Relaxed structures: Al3Ni2

In Al3Ni2, one Al atom in 18 (6-fold site) was replaced by Sb, Pt or Bi. All runs used one cell of 30 atoms, in which the atoms and the lattice relaxed.

Sb substituting for Al (6-fold site) in Al3Ni2 (P-3m1), 1 in 18, relaxed in r2SCAN (our DFT code):
{"group": "P-31m", "cell": {"a": 6.987, "c": 9.77}, "sites": [["Al", "1b", 0, 0, 0.5], ["Al", "2c", "1/3", "2/3", 0], ["Al", "2d", "1/3", "2/3", 0.5], ["Al", "6k", 0, 0.3293, 0.3267], ["Al", "6k", 0, 0.3426, 0.8202], ["Ni", "6k", 0, 0.3342, 0.5733], ["Ni", "6k", 0, 0.3385, 0.0751], ["Sb", "1a", 0, 0, 0]]}

Sb substituting for Al (6-fold site) in Al3Ni2 (P-3m1), 1 in 18, relaxed in PBEsol (our DFT code):
{"group": "P-31m", "cell": {"a": 6.979, "c": 9.766}, "sites": [["Al", "1b", 0, 0, 0.5], ["Al", "2c", "1/3", "2/3", 0], ["Al", "2d", "1/3", "2/3", 0.5], ["Al", "6k", 0, 0.3289, 0.3263], ["Al", "6k", 0, 0.3426, 0.8199], ["Ni", "6k", 0, 0.3343, 0.5729], ["Ni", "6k", 0, 0.3387, 0.0749], ["Sb", "1a", 0, 0, 0]]}

Sb substituting for Al (6-fold site) in Al3Ni2 (P-3m1), 1 in 18, relaxed in BEEF-vdW (VASP):
{"group": "P-31m", "cell": {"a": 7.06, "c": 9.894}, "sites": [["Al", "1b", 0, 0, 0.5], ["Al", "2c", "1/3", "2/3", 0], ["Al", "2d", "1/3", "2/3", 0.5], ["Al", "6k", 0, 0.3289, 0.3263], ["Al", "6k", 0, 0.3423, 0.8198], ["Ni", "6k", 0, 0.3343, 0.5737], ["Ni", "6k", 0, 0.3395, 0.0763], ["Sb", "1a", 0, 0, 0]]}

Sb substituting for Al (6-fold site) in Al3Ni2 (P-3m1), 1 in 18, relaxed in r2SCAN+SOC (our DFT code):
{"group": "P-31m", "cell": {"a": 6.987, "c": 9.771}, "sites": [["Al", "1b", 0, 0, 0.5], ["Al", "2c", "1/3", "2/3", 0], ["Al", "2d", "1/3", "2/3", 0.5], ["Al", "6k", 0, 0.3293, 0.3268], ["Al", "6k", 0, 0.3426, 0.8202], ["Ni", "6k", 0, 0.3342, 0.5733], ["Ni", "6k", 0, 0.3385, 0.0751], ["Sb", "1a", 0, 0, 0]]}

Pt substituting for Al (6-fold site) in Al3Ni2 (P-3m1), 1 in 18, relaxed in r2SCAN (our DFT code):
{"group": "P-31m", "cell": {"a": 6.969, "c": 9.72}, "sites": [["Al", "1b", 0, 0, 0.5], ["Al", "2c", "1/3", "2/3", 0], ["Al", "2d", "1/3", "2/3", 0.5], ["Al", "6k", 0, 0.3173, 0.8267], ["Al", "6k", 0, 0.3409, 0.3251], ["Ni", "6k", 0, 0.3318, 0.5738], ["Ni", "6k", 0, 0.3463, 0.076], ["Pt", "1a", 0, 0, 0]]}

Pt substituting for Al (6-fold site) in Al3Ni2 (P-3m1), 1 in 18, relaxed in PBEsol (our DFT code):
{"group": "P-31m", "cell": {"a": 6.963, "c": 9.709}, "sites": [["Al", "1b", 0, 0, 0.5], ["Al", "2c", "1/3", "2/3", 0], ["Al", "2d", "1/3", "2/3", 0.5], ["Al", "6k", 0, 0.3156, 0.8266], ["Al", "6k", 0, 0.3418, 0.3247], ["Ni", "6k", 0, 0.3316, 0.5736], ["Ni", "6k", 0, 0.3469, 0.0757], ["Pt", "1a", 0, 0, 0]]}

Pt substituting for Al (6-fold site) in Al3Ni2 (P-3m1), 1 in 18, relaxed in BEEF-vdW (VASP):
{"group": "P-31m", "cell": {"a": 7.049, "c": 9.832}, "sites": [["Al", "1b", 0, 0, 0.5], ["Al", "2c", "1/3", "2/3", 0], ["Al", "2d", "1/3", "2/3", 0.5], ["Al", "6k", 0, 0.316, 0.8268], ["Al", "6k", 0, 0.3409, 0.3249], ["Ni", "6k", 0, 0.3318, 0.5746], ["Ni", "6k", 0, 0.3483, 0.0775], ["Pt", "1a", 0, 0, 0]]}

Pt substituting for Al (6-fold site) in Al3Ni2 (P-3m1), 1 in 18, relaxed in r2SCAN+SOC (our DFT code):
{"group": "P-31m", "cell": {"a": 6.968, "c": 9.72}, "sites": [["Al", "1b", 0, 0, 0.5], ["Al", "2c", "1/3", "2/3", 0], ["Al", "2d", "1/3", "2/3", 0.5], ["Al", "6k", 0, 0.3176, 0.8266], ["Al", "6k", 0, 0.3408, 0.3251], ["Ni", "6k", 0, 0.3318, 0.5738], ["Ni", "6k", 0, 0.3459, 0.0759], ["Pt", "1a", 0, 0, 0]]}

Bi substituting for Al (6-fold site) in Al3Ni2 (P-3m1), 1 in 18, relaxed in r2SCAN (our DFT code):
{"group": "P-31m", "cell": {"a": 7.024, "c": 9.782}, "sites": [["Al", "1b", 0, 0, 0.5], ["Al", "2c", "1/3", "2/3", 0], ["Al", "2d", "1/3", "2/3", 0.5], ["Al", "6k", 0, 0.3281, 0.3271], ["Al", "6k", 0, 0.3452, 0.8188], ["Bi", "1a", 0, 0, 0], ["Ni", "6k", 0, 0.3343, 0.5728], ["Ni", "6k", 0, 0.3439, 0.0764]]}

Bi substituting for Al (6-fold site) in Al3Ni2 (P-3m1), 1 in 18, relaxed in PBEsol (our DFT code):
{"group": "P-31m", "cell": {"a": 7.016, "c": 9.777}, "sites": [["Al", "1b", 0, 0, 0.5], ["Al", "2c", "1/3", "2/3", 0], ["Al", "2d", "1/3", "2/3", 0.5], ["Al", "6k", 0, 0.3277, 0.3267], ["Al", "6k", 0, 0.3449, 0.8186], ["Bi", "1a", 0, 0, 0], ["Ni", "6k", 0, 0.3345, 0.5724], ["Ni", "6k", 0, 0.3443, 0.0762]]}

Bi substituting for Al (6-fold site) in Al3Ni2 (P-3m1), 1 in 18, relaxed in BEEF-vdW (VASP):
{"group": "P-31m", "cell": {"a": 7.101, "c": 9.909}, "sites": [["Al", "1b", 0, 0, 0.5], ["Al", "2c", "1/3", "2/3", 0], ["Al", "2d", "1/3", "2/3", 0.5], ["Al", "6k", 0, 0.3277, 0.3267], ["Al", "6k", 0, 0.3444, 0.8182], ["Bi", "1a", 0, 0, 0], ["Ni", "6k", 0, 0.3345, 0.5731], ["Ni", "6k", 0, 0.3457, 0.0778]]}

Bi substituting for Al (6-fold site) in Al3Ni2 (P-3m1), 1 in 18, relaxed in r2SCAN+SOC (our DFT code):
{"group": "P-31m", "cell": {"a": 7.023, "c": 9.784}, "sites": [["Al", "1b", 0, 0, 0.5], ["Al", "2c", "1/3", "2/3", 0], ["Al", "2d", "1/3", "2/3", 0.5], ["Al", "6k", 0, 0.328, 0.3271], ["Al", "6k", 0, 0.3455, 0.8187], ["Bi", "1a", 0, 0, 0], ["Ni", "6k", 0, 0.3343, 0.5728], ["Ni", "6k", 0, 0.3438, 0.0764]]}
